Relaxed structures: ZrTa4C5

In ZrTa4C5, one C atom in 20 (site 2 of 3) was replaced by N or Cl. All runs used one cell of 40 atoms, in which the atoms and the lattice relaxed.

ZrTa4C5 (R-3m), relaxed in r2SCAN:
{"group": "R-3m", "cell": {"a": 3.187, "c": 39.031}, "sites": [["C", "3b", 0, 0, 0.5], ["C", "6c", 0, 0, 0.1013], ["C", "6c", 0, 0, 0.2971], ["Ta", "6c", 0, 0, 0.1996], ["Ta", "6c", 0, 0, 0.4017], ["Zr", "3a", 0, 0, 0]]}

N substituting for C (site 2 of 3) in ZrTa4C5 (R-3m), 1 in 20, relaxed in r2SCAN:
{"group": "R3m", "cell": {"a": 6.369, "c": 38.989}, "sites": [["C", "3a", 0, 0, 0.101], ["C", "3a", 0, 0, 0.2975], ["C", "3a", 0, 0, 0.4998], ["C", "3a", 0, 0, 0.8989], ["C", "9b", 0.0006, 0.5003, 0.5], ["C", "9b", 0.0011, 0.5005, 0.2973], ["C", "9b", 0.1668, 0.3336, 0.0361], ["C", "9b", 0.1669, 0.3337, 0.4344], ["C", "9b", 0.1669, 0.3339, 0.232], ["N", "3a", 0, 0, 0.7032], ["Ta", "3a", 0, 0, 0.1997], ["Ta", "3a", 0, 0, 0.4017], ["Ta", "3a", 0, 0, 0.5984], ["Ta", "3a", 0, 0, 0.8], ["Ta", "9b", 0.0001, 0.5, 0.5985], ["Ta", "9b", 0.0048, 0.5024, 0.8002], ["Ta", "9b", 0.1677, 0.3354, 0.5329], ["Ta", "9b", 0.1703, 0.3406, 0.7353], ["Zr", "3a", 0, 0, 0.9999], ["Zr", "9b", 0.0011, 0.5005, 0.9999]]}

N substituting for C (site 2 of 3) in ZrTa4C5 (R-3m), 1 in 20, relaxed in PBEsol:
{"group": "R3m", "cell": {"a": 6.332, "c": 38.772}, "sites": [["C", "3a", 0, 0, 0.1009], ["C", "3a", 0, 0, 0.2976], ["C", "3a", 0, 0, 0.4998], ["C", "3a", 0, 0, 0.899], ["C", "9b", 0.0004, 0.5002, 0.5], ["C", "9b", 0.0008, 0.5004, 0.2974], ["C", "9b", 0.1668, 0.3335, 0.036], ["C", "9b", 0.1668, 0.3337, 0.4344], ["C", "9b", 0.1668, 0.3337, 0.2321], ["N", "3a", 0, 0, 0.7031], ["Ta", "3a", 0, 0, 0.1996], ["Ta", "3a", 0, 0, 0.4015], ["Ta", "3a", 0, 0, 0.5985], ["Ta", "3a", 0, 0, 0.8002], ["Ta", "9b", 0.0035, 0.5017, 0.8002], ["Ta", "9b", 0.1668, 0.3335, 0.9319], ["Ta", "9b", 0.1674, 0.3347, 0.5329], ["Ta", "9b", 0.1695, 0.339, 0.7351], ["Zr", "3a", 0, 0, 0.9999], ["Zr", "9b", 0.0006, 0.5003, 0.9999]]}

Cl substituting for C (site 2 of 3) in ZrTa4C5 (R-3m), 1 in 20, relaxed in r2SCAN:
{"group": "R3m", "cell": {"a": 6.413, "c": 39.418}, "sites": [["C", "3a", 0, 0, 0.1066], ["C", "3a", 0, 0, 0.2953], ["C", "3a", 0, 0, 0.5002], ["C", "3a", 0, 0, 0.898], ["C", "9b", 0.002, 0.501, 0.5006], ["C", "9b", 0.1667, 0.3334, 0.6297], ["C", "9b", 0.1668, 0.3336, 0.2316], ["C", "9b", 0.1673, 0.3347, 0.4345], ["C", "9b", 0.1674, 0.3347, 0.0357], ["Cl", "3a", 0, 0, 0.7046], ["Ta", "3a", 0, 0, 0.1994], ["Ta", "3a", 0, 0, 0.4008], ["Ta", "3a", 0, 0, 0.5975], ["Ta", "3a", 0, 0, 0.8009], ["Ta", "9b", 0.0005, 0.5003, 0.801], ["Ta", "9b", 0.0005, 0.5003, 0.5976], ["Ta", "9b", 0.0017, 0.5008, 0.2001], ["Ta", "9b", 0.1875, 0.375, 0.7386], ["Zr", "3a", 0, 0, 0.0004], ["Zr", "9b", 0.0179, 0.509, 0.996]]}

Cl substituting for C (site 2 of 3) in ZrTa4C5 (R-3m), 1 in 20, relaxed in PBEsol:
{"group": "R3m", "cell": {"a": 6.375, "c": 39.165}, "sites": [["C", "3a", 0, 0, 0.1061], ["C", "3a", 0, 0, 0.2954], ["C", "3a", 0, 0, 0.5002], ["C", "3a", 0, 0, 0.8981], ["C", "9b", 0.0019, 0.501, 0.5005], ["C", "9b", 0.1667, 0.3335, 0.2317], ["C", "9b", 0.1668, 0.3335, 0.6299], ["C", "9b", 0.1672, 0.3345, 0.0357], ["C", "9b", 0.1673, 0.3346, 0.4344], ["Cl", "3a", 0, 0, 0.7046], ["Ta", "3a", 0, 0, 0.1995], ["Ta", "3a", 0, 0, 0.4009], ["Ta", "3a", 0, 0, 0.5976], ["Ta", "3a", 0, 0, 0.8007], ["Ta", "9b", 0.0004, 0.5002, 0.8011], ["Ta", "9b", 0.0008, 0.5004, 0.5977], ["Ta", "9b", 0.0012, 0.5006, 0.1999], ["Ta", "9b", 0.1863, 0.3726, 0.7383], ["Zr", "3a", 0, 0, 0.0002], ["Zr", "9b", 0.0172, 0.5086, 0.9963]]}
